Relaxed structures: BaSrMgReO6

A uniaxial stress strained BaSrMgReO6 along [001]. Positive strain is tensile. The atoms and the rest of the lattice relaxed, so that the only stress is the imposed one.

BaSrMgReO6 (F-43m), -1.5% uniaxial strain along [001], spin-polarized, relaxed in PBE (VASP):
{"group": "I-4m2", "cell": {"a": 5.74, "c": 7.959}, "sites": [["Ba", "2d", 0, 0.5, 0.75], ["Mg", "2b", 0, 0, 0.5], ["O", "4e", 0, 0, 0.2425], ["O", "8g", 0.2403, 0.2403, 0], ["Re", "2a", 0, 0, 0], ["Sr", "2c", 0, 0.5, 0.25]]}

BaSrMgReO6 (F-43m), -0.75% uniaxial strain along [001], spin-polarized, relaxed in PBE (VASP):
{"group": "I-4m2", "cell": {"a": 5.726, "c": 8.019}, "sites": [["Ba", "2d", 0, 0.5, 0.75], ["Mg", "2b", 0, 0, 0.5], ["O", "4e", 0, 0, 0.2416], ["O", "8g", 0.2405, 0.2405, 0], ["Re", "2a", 0, 0, 0], ["Sr", "2c", 0, 0.5, 0.25]]}

BaSrMgReO6 (F-43m), +0.75% uniaxial strain along [001], spin-polarized, relaxed in PBE (VASP):
{"group": "I-4m2", "cell": {"a": 5.701, "c": 8.14}, "sites": [["Ba", "2c", 0, 0.5, 0.25], ["Mg", "2b", 0, 0, 0.5], ["O", "4e", 0, 0, 0.2398], ["O", "8g", 0.241, 0.241, 0], ["Re", "2a", 0, 0, 0], ["Sr", "2d", 0, 0.5, 0.75]]}

BaSrMgReO6 (F-43m), +1.5% uniaxial strain along [001], spin-polarized, relaxed in PBE (VASP):
{"group": "I-4m2", "cell": {"a": 5.689, "c": 8.201}, "sites": [["Ba", "2c", 0, 0.5, 0.25], ["Mg", "2b", 0, 0, 0.5], ["O", "4e", 0, 0, 0.2388], ["O", "8g", 0.2413, 0.2413, 0], ["Re", "2a", 0, 0, 0], ["Sr", "2d", 0, 0.5, 0.75]]}

BaSrMgReO6 (F-43m), +1.5% uniaxial strain along [001], other dimensions held, spin-polarized, relaxed in PBE (VASP):
{"group": "I-4m2", "cell": {"a": 5.713, "c": 8.201}, "sites": [["Ba", "2c", 0, 0.5, 0.25], ["Mg", "2b", 0, 0, 0.5], ["O", "4e", 0, 0, 0.2388], ["O", "8g", 0.2407, 0.2407, 0], ["Re", "2a", 0, 0, 0], ["Sr", "2d", 0, 0.5, 0.75]]}
